Relaxed structures: ScCuSi

One point defect at a time was put into ScCuSi: Cu-on-Si antisite (next to 3 Cu and 6 Sc); Cu-on-Sc antisite. The perfect cell has 27 atoms. Its lattice was held, and the atoms relaxed.

ScCuSi (P31m), relaxed in PBEsol (VASP):
{"group": "P31m", "cell": {"a": 6.334, "c": 3.916}, "sites": [["Cu", "3c", 0, 0.2416, 0.0001], ["Sc", "3c", 0, 0.5687, 0.4999], ["Si", "1a", 0, 0, 0.5001], ["Si", "2b", "1/3", "2/3", 0.9999]]}

A neutral Cu-on-Si antisite (next to 3 Cu and 6 Sc) in ScCuSi (P31m), 27-atom cell, relaxed in PBEsol (VASP):
{"group": "R3", "cell": {"a": 10.971, "c": 11.748}, "sites": [["Cu", "3a", 0, 0, 0.3337], ["Cu", "9b", 0.1552, 0.4044, 0.0008], ["Cu", "9b", 0.1611, 0.4129, 0.3331], ["Cu", "9b", 0.1617, 0.4141, 0.6662], ["Sc", "9b", 0.0447, 0.8559, 0.1694], ["Sc", "9b", 0.0457, 0.8559, 0.4979], ["Sc", "9b", 0.0462, 0.8576, 0.8327], ["Si", "3a", 0, 0, 0.0022], ["Si", "3a", 0, 0, 0.6641], ["Si", "9b", 0, 0.3326, 0.1666], ["Si", "9b", 0.0026, 0.6675, 0.6666]]}

A neutral Cu-on-Sc antisite in ScCuSi (P31m), 27-atom cell, relaxed in PBEsol (VASP):
27
Lattice="6.3339 0 3.916 -3.1669 5.4853 3.916 -3.1669 -5.4853 3.916" pbc="T T T"
Si 0.101 0.175 1.934
Si -0.082 -3.618 3.937
Si -3.092 -1.88 3.937
Si 3.144 -1.808 3.928
Cu -0.75 -1.299 3.914
Si -3.138 1.819 3.928
Si 3.099 1.838 3.886
Si 0.042 3.602 3.886
Cu 1.51 -0.004 3.957
Cu -0.758 1.306 3.957
Cu -1.787 -3.096 5.903
Sc 1.314 -2.351 5.904
Sc -2.693 -0.038 5.904
Sc 3.651 -0.01 5.88
Si 0.032 0.055 5.908
Sc 1.389 2.406 5.928
Sc -1.834 3.157 5.88
Cu 2.37 -4.186 7.763
Cu -0.772 -1.337 7.804
Cu -4.81 -0.04 7.763
Cu 1.553 -0.025 7.847
Cu -0.799 1.333 7.847
Cu 2.409 4.173 7.867
Sc 1.335 2.312 9.738
Sc 1.434 -2.439 9.754
Si -0.039 -0.067 9.767
Sc -2.829 0.023 9.754
